Relaxed structures: SiO2

Biaxial strain was applied to SiO2 in the (0001) plane. Positive strain is tensile. The atoms and the rest of the lattice relaxed, so that the only stress is the imposed one.

SiO2 (P3221), relaxed in LDA (Quantum ESPRESSO):
{"group": "P3_221", "cell": {"a": 4.852, "c": 5.35}, "sites": [["O", "6c", 0.1353, 0.7238, 0.5544], ["Si", "3a", 0, 0.4646, "1/3"]]}

SiO2 (P3221), -1.6% biaxial strain in the (0001) plane, relaxed in LDA (Quantum ESPRESSO):
{"group": "P3_221", "cell": {"a": 4.774, "c": 5.37}, "sites": [["O", "6c", 0.125, 0.7164, 0.5588], ["Si", "3a", 0, 0.4605, "1/3"]]}

SiO2 (P3221), -0.8% biaxial strain in the (0001) plane, relaxed in LDA (Quantum ESPRESSO):
{"group": "P3_221", "cell": {"a": 4.813, "c": 5.359}, "sites": [["O", "6c", 0.13, 0.72, 0.5567], ["Si", "3a", 0, 0.4625, "1/3"]]}

SiO2 (P3221), +0.8% biaxial strain in the (0001) plane, relaxed in LDA (Quantum ESPRESSO):
{"group": "P3_221", "cell": {"a": 4.891, "c": 5.341}, "sites": [["O", "6c", 0.1406, 0.7277, 0.5518], ["Si", "3a", 0, 0.4668, "1/3"]]}

SiO2 (P3221), +1.6% biaxial strain in the (0001) plane, relaxed in LDA (Quantum ESPRESSO):
{"group": "P3_221", "cell": {"a": 4.929, "c": 5.335}, "sites": [["O", "6c", 0.1464, 0.7323, 0.5486], ["Si", "3a", 0, 0.4693, "1/3"]]}

SiO2 (P3221), +1.6% biaxial strain in the (0001) plane, other dimensions held, relaxed in LDA (Quantum ESPRESSO):
{"group": "P3_221", "cell": {"a": 4.929, "c": 5.35}, "sites": [["O", "6c", 0.1472, 0.733, 0.5478], ["Si", "3a", 0, 0.4698, "1/3"]]}
